Crystal record: Sc5Al2As7 (C2/m)

This crystal was modelled from Sc5Al2N7 (C2/m; itself made from ScN by substitution) by replacing N by As.

Method
We optimised the atoms and lattice with plane-wave r2SCAN in VASP, keeping the symmetry. For comparison we relaxed it with PBEsol (VASP) and the machine-learned potential SevenNet-l3i5.

Computing times, on virtual CPUs of a shared server
Method | k-points | One run
r2SCAN (VASP) | 7×7×4 | 4.8 min on 12 CPUs
PBEsol (VASP) | 7×7×4 | 3.4 min on 6 CPUs
SevenNet-l3i5 | n/a | 1.2 s on 1 CPU
One run is the wall time to compute the 14-atom cell from scratch, at fixed geometry with those k-points, plus any analysis of its bands, orbitals and charges, which differs between methods.

The density of states is a broadened average over interpolated bands, and can be 20% or more from the value at the Fermi level itself.

Properties
Method | Formation energy (eV/atom) | Volume per atom (Å³) | Bulk modulus (GPa) | Density of states within 0.4 eV of E_F (states/eV per atom)
r2SCAN | −1.163 | 20.04 | n/a | 0.13
PBEsol | −1.002 | 19.51 | n/a | 0.20
SevenNet-l3i5 | −1.001 | 20.15 | 82 | n/a

It has no band gap in r2SCAN, and the states at the Fermi level are mainly Sc d and As p.

Stability
At 0 K, SevenNet-l3i5 finds no imaginary vibration in a supercell of 56 atoms.

Structure
data_Sc5Al2As7
_symmetry_space_group_name_H-M 'C2/m'
_symmetry_Int_Tables_number 12
_cell_length_a 12.184
_cell_length_b 5.44
_cell_length_c 8.542
_cell_angle_alpha 90
_cell_angle_beta 97.52
_cell_angle_gamma 90
loop_
_atom_site_label
_atom_site_fract_x
_atom_site_fract_y
_atom_site_fract_z
As1 0.3539 0 0.5805
As2 0.2181 0 0.1308
As3 0.0765 0 0.7148
As4 0 0.5 0
Al1 0.7137 0 0.143
Sc1 0 0 0
Sc2 0.1414 0 0.4224
Sc3 0.4287 0 0.2879